Relaxed structures: Ta2MnFe

Films of Ta2MnFe with (110) faces were cut to different thicknesses. Each has the bulk's composition, and bare surfaces. The in-plane lattice was held at the bulk's, and all atoms relaxed.

Ta2MnFe (Fm-3m), spin-polarized, relaxed in PBEsol (GPAW):
{"group": "Fm-3m", "cell": {"a": 6.063}, "sites": [["Fe", "4b", 0, 0, 0.5], ["Mn", "4a", 0, 0, 0], ["Ta", "8c", 0.25, 0.25, 0.25]]}

The (110) surface of Ta2MnFe (Fm-3m), 4.3 Å film, spin-polarized, relaxed in r2SCAN (VASP):
8
Lattice="4.3197 0 0 0 6.1089 0 0 0 15.1437" pbc="T T F"
Ta 0 1.501 6.46
Mn 2.16 3.054 6.54
Ta 0 4.608 6.46
Fe 2.16 0 6.793
Fe 0 3.054 8.351
Mn 0 0 8.604
Ta 2.16 1.554 8.684
Ta 2.16 4.555 8.684

The (110) surface of Ta2MnFe (Fm-3m), 4.3 Å film, spin-polarized, relaxed in PBEsol (GPAW):
8
Lattice="4.2875 0 0 0 6.0634 0 0 0 15.1437" pbc="T T F"
Ta 0 1.512 6.522
Ta 0 4.552 6.522
Fe 2.144 0 6.703
Mn 2.144 3.032 6.708
Mn 0 0 8.436
Fe 0 3.032 8.441
Ta 2.144 1.52 8.621
Ta 2.144 4.544 8.621

The (110) surface of Ta2MnFe (Fm-3m), 6.4 Å film, spin-polarized, relaxed in r2SCAN (VASP):
12
Lattice="4.3197 0 0 0 6.1089 0 0 0 17.2875" pbc="T T F"
Ta 0 1.488 6.458
Mn 2.16 3.054 6.457
Ta 0 4.621 6.458
Fe 2.16 0 6.605
Mn 0 0 8.644
Ta 2.16 1.508 8.644
Fe 0 3.054 8.644
Ta 2.16 4.601 8.644
Fe 2.16 0 10.683
Ta 0 1.488 10.83
Mn 2.16 3.054 10.83
Ta 0 4.621 10.83

The (110) surface of Ta2MnFe (Fm-3m), 6.4 Å film, spin-polarized, relaxed in PBEsol (GPAW):
12
Lattice="4.2875 0 0 0 6.0634 0 0 0 17.2875" pbc="T T F"
Ta 0 1.51 6.481
Ta 0 4.553 6.481
Mn 2.144 3.032 6.641
Fe 2.144 0 6.676
Mn 0 0 8.644
Ta 2.144 1.523 8.644
Fe 0 3.032 8.644
Ta 2.144 4.541 8.644
Fe 2.144 0 10.612
Mn 2.144 3.032 10.646
Ta 0 1.51 10.806
Ta 0 4.553 10.806
